Monoclinic HfMn3Fe3Si6 from first principles

HfMn3Fe3Si6 was built from HfMn3Fe3Ge6 (P2; itself made from HfFe6Ge6 by substitution) by replacing Ge by Si.

The DFT code relaxed the cell in PBEsol, with the DFT code's soft PAW datasets, plane waves to 420 eV, Gaussian smearing of 0.1 eV. A copy was also relaxed with the machine-learned potential PET-OMat-S.

Computing times, on virtual CPUs of a shared Intel Xeon (Granite Rapids) server
Method | k-points | One run
PBEsol | 7×4×7 | 77 s on 16 CPUs
PET-OMat-S | n/a | under 1 s on 1 CPU
One run is the wall time to compute the 13-atom cell from scratch, at fixed geometry with those k-points, plus any analysis of its bands, orbitals and charges, which differs between methods.

The formation energy's elemental references include antiferromagnetic fcc Mn. Bulk HfMn3Fe3Si6 was computed with parallel spins. At its relaxed geometry under PBEsol, the lower of two antiparallel starts ends about 15 meV per magnetic atom lower, so the moment, gap and stability given are not the ground state's. The k-mesh alone can make changes of about 3% in the density of states, so its trend here is hardly resolved.

data_HfMn3Fe3Si6
_symmetry_space_group_name_H-M 'P2'
_symmetry_Int_Tables_number 3
_cell_length_a 4.832
_cell_length_b 7.733
_cell_length_c 4.853
_cell_angle_alpha 90
_cell_angle_beta 119.47
_cell_angle_gamma 90
loop_
_atom_site_label
_atom_site_fract_x
_atom_site_fract_y
_atom_site_fract_z
Mn1 0.5 0.7516 0
Mn2 0 0.2487 0.5
Mn3 0.5 0.2475 0
Fe1 0 0.7502 0.5
Fe2 0.5 0.7494 0.5
Fe3 0.5 0.2501 0.5
Si1 0 0.3475 0
Si2 0.3324 0.999 0.6627
Si3 0.6676 0.5 0.3316
Si4 0 0.6549 0
Hf1 0 0.0022 0

Property | Method and value
Formation energy (eV/atom) | PBEsol gives −0.585, PET-OMat-S gives −0.497
Spin moment per atom (μB) | PBEsol gives 0.64
Volume per atom (Å³) | PBEsol gives 12.14, PET-OMat-S gives 12.54
Bulk modulus (GPa) | PET-OMat-S gives 170

It has no band gap in PBEsol, and the states at the Fermi level are mainly Mn d and Fe d.

At 0 K, PET-OMat-S finds no imaginary vibration in a supercell of 52 atoms.